Relaxed structures: PtAl2

In PtAl2, every Al atom was replaced by Ga, In or Sn. Each began in the structure of PtAl2, and the atoms and the lattice relaxed within its symmetry.

PtGa2 (Fm-3m), relaxed in LAK (VASP):
{"group": "Fm-3m", "cell": {"a": 6.001}, "sites": [["Ga", "8c", 0.25, 0.25, 0.25], ["Pt", "4a", 0, 0, 0]]}

PtIn2 (Fm-3m), relaxed in LAK (VASP):
{"group": "Fm-3m", "cell": {"a": 6.533}, "sites": [["In", "8c", 0.25, 0.25, 0.25], ["Pt", "4a", 0, 0, 0]]}

PtSn2 (Fm-3m), relaxed in LAK (VASP):
{"group": "Fm-3m", "cell": {"a": 6.552}, "sites": [["Pt", "4a", 0, 0, 0], ["Sn", "8c", 0.25, 0.25, 0.25]]}

PtGa2 (Fm-3m), held on the lattice of PtAl2, relaxed in PBEsol (VASP):
{"group": "Fm-3m", "cell": {"a": 5.896}, "sites": [["Ga", "8c", 0.25, 0.25, 0.25], ["Pt", "4a", 0, 0, 0]]}

PtGa2 (Fm-3m), held on the lattice of PtAl2, relaxed in PBE (GPAW):
{"group": "Fm-3m", "cell": {"a": 5.953}, "sites": [["Ga", "8c", 0.25, 0.25, 0.25], ["Pt", "4a", 0, 0, 0]]}

PtGa2 (Fm-3m), held on the lattice of PtAl2, relaxed in LAK (VASP):
{"group": "Fm-3m", "cell": {"a": 5.923}, "sites": [["Ga", "8c", 0.25, 0.25, 0.25], ["Pt", "4a", 0, 0, 0]]}
